Relaxed structures: MgGa

In MgGa, every Mg atom was replaced by Al, Cd or In. Each began in the structure of MgGa, and the atoms and the lattice relaxed within its symmetry.

MgGa (P-6m2), relaxed in WC (GPAW):
{"group": "P-6m2", "cell": {"a": 3.159, "c": 4.485}, "sites": [["Ga", "1d", "1/3", "2/3", 0.5], ["Mg", "1a", 0, 0, 0]]}

MgGa (P-6m2), relaxed in TPSS (VASP):
{"group": "P-6m2", "cell": {"a": 3.172, "c": 4.499}, "sites": [["Ga", "1d", "1/3", "2/3", 0.5], ["Mg", "1a", 0, 0, 0]]}

AlGa (P-6m2), relaxed in r2SCAN (our DFT code):
{"group": "P-6m2", "cell": {"a": 2.872, "c": 4.67}, "sites": [["Al", "1a", 0, 0, 0], ["Ga", "1d", "1/3", "2/3", 0.5]]}

AlGa (P-6m2), relaxed in WC (GPAW):
{"group": "P-6m2", "cell": {"a": 2.851, "c": 4.894}, "sites": [["Al", "1a", 0, 0, 0], ["Ga", "1d", "1/3", "2/3", 0.5]]}

AlGa (P-6m2), relaxed in TPSS (VASP):
{"group": "P-6m2", "cell": {"a": 2.88, "c": 4.721}, "sites": [["Al", "1a", 0, 0, 0], ["Ga", "1d", "1/3", "2/3", 0.5]]}

CdGa (P-6m2), unstable to distortion according to a learned potential, relaxed in r2SCAN (our DFT code):
{"group": "P-6m2", "cell": {"a": 2.914, "c": 5.644}, "sites": [["Cd", "1a", 0, 0, 0], ["Ga", "1d", "1/3", "2/3", 0.5]]}

CdGa (P-6m2), unstable to distortion according to a learned potential, relaxed in PBEsol (our DFT code):
{"group": "P-6m2", "cell": {"a": 2.924, "c": 5.41}, "sites": [["Cd", "1a", 0, 0, 0], ["Ga", "1d", "1/3", "2/3", 0.5]]}

CdGa (P-6m2), unstable to distortion according to a learned potential, relaxed in WC (GPAW):
{"group": "P-6m2", "cell": {"a": 2.923, "c": 5.418}, "sites": [["Cd", "1a", 0, 0, 0], ["Ga", "1d", "1/3", "2/3", 0.5]]}

CdGa (P-6m2), unstable to distortion according to a learned potential, relaxed in TPSS (VASP):
{"group": "P-6m2", "cell": {"a": 2.974, "c": 5.366}, "sites": [["Cd", "1a", 0, 0, 0], ["Ga", "1d", "1/3", "2/3", 0.5]]}

InGa (P-6m2), unstable to distortion according to a learned potential, relaxed in r2SCAN (our DFT code):
{"group": "P-6m2", "cell": {"a": 3.192, "c": 5.131}, "sites": [["Ga", "1d", "1/3", "2/3", 0.5], ["In", "1a", 0, 0, 0]]}

InGa (P-6m2), unstable to distortion according to a learned potential, relaxed in PBEsol (our DFT code):
{"group": "P-6m2", "cell": {"a": 3.168, "c": 5.098}, "sites": [["Ga", "1d", "1/3", "2/3", 0.5], ["In", "1a", 0, 0, 0]]}

InGa (P-6m2), unstable to distortion according to a learned potential, relaxed in WC (GPAW):
{"group": "P-6m2", "cell": {"a": 3.165, "c": 5.095}, "sites": [["Ga", "1d", "1/3", "2/3", 0.5], ["In", "1a", 0, 0, 0]]}

InGa (P-6m2), unstable to distortion according to a learned potential, relaxed in TPSS (VASP):
{"group": "P-6m2", "cell": {"a": 3.191, "c": 5.127}, "sites": [["Ga", "1d", "1/3", "2/3", 0.5], ["In", "1a", 0, 0, 0]]}

CdGa (P-6m2), held on the lattice of MgGa, relaxed in r2SCAN (our DFT code):
{"group": "P-6m2", "cell": {"a": 3.164, "c": 4.457}, "sites": [["Cd", "1a", 0, 0, 0], ["Ga", "1d", "1/3", "2/3", 0.5]]}

CdGa (P-6m2), held on the lattice of MgGa, relaxed in PBEsol (our DFT code):
{"group": "P-6m2", "cell": {"a": 3.15, "c": 4.472}, "sites": [["Cd", "1a", 0, 0, 0], ["Ga", "1d", "1/3", "2/3", 0.5]]}

CdGa (P-6m2), held on the lattice of MgGa, relaxed in WC (GPAW):
{"group": "P-6m2", "cell": {"a": 3.158, "c": 4.485}, "sites": [["Cd", "1a", 0, 0, 0], ["Ga", "1d", "1/3", "2/3", 0.5]]}

CdGa (P-6m2), held on the lattice of MgGa, relaxed in TPSS (VASP):
{"group": "P-6m2", "cell": {"a": 3.172, "c": 4.499}, "sites": [["Cd", "1a", 0, 0, 0], ["Ga", "1d", "1/3", "2/3", 0.5]]}
